Relaxed structures: NiMoO4

Biaxial strain was applied to NiMoO4 in the (001) plane. Positive strain is tensile. The atoms and the rest of the lattice relaxed, so that the only stress is the imposed one.

NiMoO4 (P2/c), -1% biaxial strain in the (001) plane, spin-polarized, not the ground state, relaxed in r2SCAN+rVV10:
{"group": "P2/c", "cell": {"a": 4.504, "b": 5.59, "c": 4.885, "beta": 90.79}, "sites": [["Mo", "2f", 0.5, 0.3154, 0.25], ["Ni", "2e", 0, 0.1578, 0.75], ["O", "4g", 0.24, 0.1193, 0.409], ["O", "4g", 0.2748, 0.391, 0.9325]]}

NiMoO4 (P2/c), -2% biaxial strain in the (001) plane, spin-polarized, not the ground state, relaxed in r2SCAN+rVV10:
{"group": "P2/c", "cell": {"a": 4.458, "b": 5.534, "c": 4.926, "beta": 90.59}, "sites": [["Mo", "2f", 0.5, 0.3173, 0.25], ["Ni", "2e", 0, 0.1568, 0.75], ["O", "4g", 0.2394, 0.1188, 0.4097], ["O", "4g", 0.2733, 0.3902, 0.9332]]}

NiMoO4 (P2/c), -3% biaxial strain in the (001) plane, spin-polarized, not the ground state, relaxed in r2SCAN+rVV10:
{"group": "P2/c", "cell": {"a": 4.413, "b": 5.477, "c": 4.968, "beta": 90.36}, "sites": [["Mo", "2f", 0.5, 0.3194, 0.25], ["Ni", "2e", 0, 0.1558, 0.75], ["O", "4g", 0.2388, 0.1183, 0.4105], ["O", "4g", 0.2718, 0.3891, 0.934]]}

NiMoO4 (P2/c), -3% biaxial strain in the (001) plane, other dimensions held, spin-polarized, not the ground state, relaxed in r2SCAN+rVV10:
{"group": "P2/c", "cell": {"a": 4.414, "b": 5.477, "c": 4.847, "beta": 90.94}, "sites": [["Mo", "2f", 0.5, 0.3159, 0.25], ["Ni", "2e", 0, 0.1571, 0.75], ["O", "4g", 0.2396, 0.1159, 0.413], ["O", "4g", 0.2694, 0.3927, 0.9312]]}
